Computed properties of LaGaAl3 (I4mm)

The starting structure is a calculated one from the Alexandria database (agm005808110).

Structure relaxed by r2SCAN in our DFT code. Relaxed separately: the hybrid HSE06 (our DFT code).

Computing times, on virtual CPUs of a shared AMD EPYC server
Method | k-points | One run
r2SCAN (our DFT code) | 9×9×9 | 33 s on 1 CPU
r2SCAN+SOC (our DFT code) | 9×9×9 | 64 s on 1 CPU
OFR2 (VASP) | 9×9×9 | not given
HSE06 (our DFT code) | 7×7×7 | 69 s on 2 CPUs
One run is the wall time to compute the 5-atom cell from scratch, at fixed geometry with those k-points, plus any analysis of its bands, orbitals and charges, which differs between methods.

The plasma energy is the unscreened one, from the bands' slopes on the Fermi surface, which was sampled on a fine grid of its own, and not on the k-mesh. It is not the plasmon's energy, which is shifted by transitions between bands. Among metals that have been measured, Drude fits to optical data mostly come within 10% of such values for simple and noble metals. They are up to about 40% lower for transition metals and their compounds, and lower still for strongly correlated ones. The mean over directions is a root mean square. The resistivity is only the part that phonons cause in a perfect, ordered crystal, by the Boltzmann equation with harmonic phonons and no thermal expansion. In tests, half of 74 compounds measured 1.1 to 2 times r2SCAN's value, or 1.2 to 2.1 times PBEsol's, in part from their defects. A quarter measured more, carbides often several times as much, and a few about a third less than was computed. The mean over directions is the inverse of the mean conductivity, and is near a polycrystal's value. HSE06 tends to make a metal's bands too wide and its moments too large, so a GGA is often nearer to measurement.

Method | Formation energy (eV/atom) | Volume per atom (Å³) | Resistivity from phonons at 300 K (mean over directions), in μΩ cm | Drude plasma energy (mean over directions), in eV
r2SCAN | −0.474 | 20.68 | 21.2 | 5.11
HSE06 | −0.488 | 20.73 | n/a | n/a

It has no band gap in r2SCAN. It has none in HSE06 either.

At 0 K, r2SCAN finds no imaginary vibration in a supercell of 135 atoms.

The crystal is tetragonal (I4mm). Its primitive cell in fractional coordinates:
a, b, c = 4.299, 4.299, 6.367 Å; α, β, γ = 109.73°, 70.27°, 90°
Al 0.6149 0.3851 0.7702
Al 0.7522 0.7478 0.4956
Al 0.2522 0.2478 0.4956
Ga 0.3878 0.6122 0.2243
La 0.9996 0.0004 0.0008